Orthorhombic Zr4Ti2NbBi from first principles

Zr4Ti2NbBi was derived from Ti6NbBi (Amm2) by replacing 66.7% of the Ti by Zr in an ordered pattern.

r2SCAN: meta-GGA DFT (our DFT code), gave the structure
HSE06: hybrid DFT (our DFT code), relaxed for itself
PBEsol: plane-wave DFT (our DFT code), relaxed for itself

Computing times, on virtual CPUs of a shared AMD EPYC server
Method | k-points | One run
r2SCAN (our DFT code) | 8×7×7 | 1.9 min on 1 CPU
PBEsol (our DFT code) | 8×7×7 | 73 s on 1 CPU
r2SCAN+SOC (our DFT code) | 8×7×7 | 2.9 min on 2 CPUs
HSE06 (our DFT code) | 7×6×6 | 76 s on 6 CPUs
One run is the wall time to compute the 8-atom cell from scratch, at fixed geometry with those k-points, plus any analysis of its bands, orbitals and charges, which differs between methods.

HSE06 tends to make a metal's bands too wide and its moments too large, so a GGA is often nearer to measurement. The density of states is a broadened average over interpolated bands, and can be 20% or more from the value at the Fermi level itself.

The crystal is orthorhombic, Amm2 (No. 38), with a = 4.792 Å, b = 6.915 Å, c = 10.246 Å. Its sites are Ti 2a (0, 0, 0.9758), 2b (1/2, 0, 0.7927); Zr 4d (0, 0.262, 0.2526), 4e (1/2, 0.242, 0.0372); Nb 2a (0, 0, 0.5155); Bi 2b (1/2, 0, 0.2978).

Property | Method and value
Formation energy (eV/atom) | r2SCAN gives −0.050, HSE06 gives −0.050, PBEsol gives −0.053
Volume per atom (Å³) | r2SCAN gives 21.22, HSE06 gives 21.13, PBEsol gives 20.44
Bulk modulus (GPa) | r2SCAN gives 104, HSE06 gives 108, PBEsol gives 108
Density of states within 0.4 eV of E_F (states/eV per atom) | r2SCAN gives 1.10, HSE06 gives 0.71, PBEsol gives 1.20
Shear modulus (GPa) | r2SCAN gives 27, HSE06 gives 35, PBEsol gives 25
Debye temperature from elasticity (K) | r2SCAN gives 230, HSE06 gives 261, PBEsol gives 223

It has no band gap in r2SCAN, and the states at the Fermi level are mainly Zr d and Ti d. It has none in HSE06 either. Local-orbital vdW-DF2 in the program SIESTA disagrees on the volume per atom, giving 22.80 Å³.

At 0 K, PBEsol finds no imaginary vibration at the zone centre. Its r2SCAN energy of mixing from Ti6NbBi and Zr6NbBi in the Amm2 structure is +8 meV/atom.